Relaxed structures: TiGa3

A uniaxial stress strained TiGa3 along [110]. Positive strain is tensile. The atoms and the rest of the lattice relaxed, so that the only stress is the imposed one.

TiGa3 (I4/mmm), -1% uniaxial strain along [110], relaxed in PBE (VASP):
{"group": "Fmmm", "cell": {"a": 5.324, "b": 5.38, "c": 8.833}, "sites": [["Ga", "4b", 0, 0, 0.5], ["Ga", "8f", 0.25, 0.25, 0.25], ["Ti", "4a", 0, 0, 0]]}

TiGa3 (I4/mmm), -2% uniaxial strain along [110], relaxed in PBE (VASP):
{"group": "Fmmm", "cell": {"a": 5.27, "b": 5.383, "c": 8.853}, "sites": [["Ga", "4b", 0, 0, 0.5], ["Ga", "8f", 0.25, 0.25, 0.25], ["Ti", "4a", 0, 0, 0]]}

TiGa3 (I4/mmm), -3% uniaxial strain along [110], relaxed in PBE (VASP):
{"group": "Fmmm", "cell": {"a": 5.216, "b": 5.386, "c": 8.874}, "sites": [["Ga", "4b", 0, 0, 0.5], ["Ga", "8f", 0.25, 0.25, 0.25], ["Ti", "4a", 0, 0, 0]]}

TiGa3 (I4/mmm), -3% uniaxial strain along [110], relaxed in r2SCAN (VASP):
{"group": "Fmmm", "cell": {"a": 5.163, "b": 5.332, "c": 8.791}, "sites": [["Ga", "4b", 0, 0, 0.5], ["Ga", "8f", 0.25, 0.25, 0.25], ["Ti", "4a", 0, 0, 0]]}

TiGa3 (I4/mmm), -3% uniaxial strain along [110], other dimensions held, relaxed in PBE (VASP):
{"group": "Fmmm", "cell": {"a": 5.216, "b": 5.378, "c": 8.812}, "sites": [["Ga", "4b", 0, 0, 0.5], ["Ga", "8f", 0.25, 0.25, 0.25], ["Ti", "4a", 0, 0, 0]]}
